Crystal record: AgTl2CrF6 (Fm-3m)

The starting structure is that of LiTl2GaF6 (Fm-3m), with Ga replaced by Cr, and Li replaced by Ag.

Method
VASP relaxed the atoms and the lattice in PBE+U, with PBE PAW potentials (F, Cr_pv, Ag, Tl_d), a 520 eV cutoff, Gaussian smearing of 0.05 eV, U = 3.7 eV on Cr d and 5×5×5 k-points along the computed cell's own vectors. r2SCAN was run once at that geometry, with no U, from the same starting spins. Its potential for Cr has the 3p shell in the core. The spins are collinear and spin–orbit coupling is left out, so no moment has an orbital part. An atom's moment is the part within a sphere round it, so the atoms' moments needn't add up to the cell's. In a test, such moments on V to Ni lay typically 0.2 to 0.4 μB from measured ordered moments. In a test, a search of spin orders like the one below ended with antiparallel spins for three in four known antiferromagnets, and with parallel ones for seven in eight ferromagnets.

Computing times, on virtual CPUs of a shared Intel Xeon server
Method | k-points | Work | Runs | Total CPU time
PBE+U (VASP) | 5×5×5 | 1 cell of 10 atoms, relaxed | 5 | 2.2 h
r2SCAN (VASP) | 5×5×5 | 1 cell of 10 atoms, fixed geometry | 1 | 15 min
A total includes any relaxation, mostly from another method's geometry, and further runs for band edges, spin states, other properties or references, whose cells and meshes can differ.

The PBE+U formation energy is against the pure elements, each relaxed by the same method but with no U on Cr. It includes the fitted corrections of Wang et al. (2021) that the Materials Project uses: −0.462 eV for each F and −1.999 eV for each Cr. In a test on known compounds, such values lay typically 0.05 eV per atom from measured enthalpies, and over 0.18 in one case of ten. It doesn't show whether the crystal is stable against other compounds.

Results
Net spin moment of the 10-atom cell: PBE+U gives 3.00 μB, r2SCAN gives 3.00 μB
Formation energy: PBE+U gives −2.325 eV/atom
Volume: PBE+U gives 17.01 Å³ per atom

In PBE+U the state given has parallel spins, and a gap at the computed k-points. Its spins started with sizes of 4 μB on Cr. The crystal was first relaxed from a start with parallel spins, and two other patterns of signs were then tried at that geometry. The first state is the one given. The nearest other had antiparallel spins that cancel, and lay within 1 meV per atom of Cr of it, above or below. So small a difference leaves the true order open. The relaxation kept the symmetry of the atoms and their starting spins. Any distortions of under 0.02 Å were then averaged out.

Structure
The crystal is cubic, Fm-3m (No. 225), with a = 8.795 Å. These and the sites are of the conventional cell, and the computed one has 10 atoms.

Element | Site | Position | Spin moment in PBE+U (μB) | Spin moment in r2SCAN (μB)
F | 24e | 0, 0, 0.2775 | 0.00 | 0.01
Cr | 4b | 0, 0, 1/2 | 2.93 | 2.88
Ag | 4a | 0, 0, 0 | −0.02 | −0.01
Tl | 8c | 1/4, 1/4, 1/4 | 0.00 | 0.00